Relaxed structures: Al3P2As

In Al3P2As, one Al atom in 15 (next to 4 P) was replaced by Ti or Ge. All runs used one cell of 30 atoms, in which the atoms and the lattice relaxed.

Al3P2As (I-4m2), relaxed in LDA (GPAW):
{"group": "I-4m2", "cell": {"a": 3.891, "c": 16.505}, "sites": [["Al", "2b", 0, 0, 0.5], ["Al", "4e", 0, 0, 0.1628], ["As", "2c", 0, 0.5, 0.25], ["P", "4f", 0, 0.5, 0.5814]]}

Ti substituting for Al (next to 4 P) in Al3P2As (I-4m2), 1 in 15, spin-polarized, relaxed in LDA (GPAW):
{"group": "I-4", "cell": {"a": 8.726, "c": 16.49}, "sites": [["Al", "4f", 0, 0.5, 0.0873], ["Al", "8g", 0.0972, 0.7995, 0.2501], ["Al", "8g", 0.1006, 0.8009, 0.587], ["Al", "8g", 0.1009, 0.8003, 0.9129], ["As", "2a", 0, 0, 0], ["As", "8g", 0.0991, 0.3004, 0.5003], ["P", "4e", 0, 0, 0.3315], ["P", "8g", 0.1014, 0.3011, 0.1686], ["P", "8g", 0.1015, 0.2963, 0.8318], ["Ti", "2d", 0, 0.5, 0.75]]}

Ge substituting for Al (next to 4 P) in Al3P2As (I-4m2), 1 in 15, relaxed in LDA (GPAW):
{"group": "I-4", "cell": {"a": 8.687, "c": 16.529}, "sites": [["Al", "4f", 0, 0.5, 0.0876], ["Al", "8g", 0.0975, 0.8008, 0.587], ["Al", "8g", 0.0999, 0.7995, 0.2509], ["Al", "8g", 0.1019, 0.8005, 0.9129], ["As", "2a", 0, 0, 0], ["As", "8g", 0.101, 0.2999, 0.4993], ["Ge", "2d", 0, 0.5, 0.75], ["P", "4e", 0, 0, 0.3313], ["P", "8g", 0.0989, 0.2998, 0.1686], ["P", "8g", 0.1007, 0.2989, 0.8322]]}
